Relaxed structures: In7P5As2

In In7P5As2, every In atom was replaced by Al or Ga. Each began in the structure of In7P5As2, and the atoms and the lattice relaxed within its symmetry.

Al7P5As2 (I-4m2), relaxed in PBEsol (VASP):
{"group": "I-4m2", "cell": {"a": 3.911, "c": 38.688}, "sites": [["Al", "2b", 0, 0, 0.5], ["Al", "4e", 0, 0, 0.0699], ["Al", "4e", 0, 0, 0.215], ["Al", "4e", 0, 0, 0.3602], ["As", "4f", 0, 0.5, 0.1774], ["P", "2d", 0, 0.5, 0.75], ["P", "4f", 0, 0.5, 0.0349], ["P", "4f", 0, 0.5, 0.6048]]}

Ga7P5As2 (I-4m2), relaxed in PBEsol (VASP):
{"group": "I-4m2", "cell": {"a": 3.889, "c": 38.481}, "sites": [["As", "4f", 0, 0.5, 0.1774], ["Ga", "2b", 0, 0, 0.5], ["Ga", "4e", 0, 0, 0.0699], ["Ga", "4e", 0, 0, 0.215], ["Ga", "4e", 0, 0, 0.3602], ["P", "2d", 0, 0.5, 0.75], ["P", "4f", 0, 0.5, 0.0349], ["P", "4f", 0, 0.5, 0.6048]]}

Ga7P5As2 (I-4m2), held on the lattice of In7P5As2, relaxed in r2SCAN (VASP):
{"group": "I-4m2", "cell": {"a": 4.219, "c": 41.694}, "sites": [["As", "4f", 0, 0.5, 0.1774], ["Ga", "2b", 0, 0, 0.5], ["Ga", "4e", 0, 0, 0.0699], ["Ga", "4e", 0, 0, 0.2149], ["Ga", "4e", 0, 0, 0.36], ["P", "2d", 0, 0.5, 0.75], ["P", "4f", 0, 0.5, 0.035], ["P", "4f", 0, 0.5, 0.6049]]}

Ga7P5As2 (I-4m2), held on the lattice of In7P5As2, relaxed in PBEsol (VASP):
{"group": "I-4m2", "cell": {"a": 4.203, "c": 41.495}, "sites": [["As", "4f", 0, 0.5, 0.1773], ["Ga", "2b", 0, 0, 0.5], ["Ga", "4e", 0, 0, 0.0698], ["Ga", "4e", 0, 0, 0.2149], ["Ga", "4e", 0, 0, 0.3602], ["P", "2d", 0, 0.5, 0.75], ["P", "4f", 0, 0.5, 0.0349], ["P", "4f", 0, 0.5, 0.6048]]}
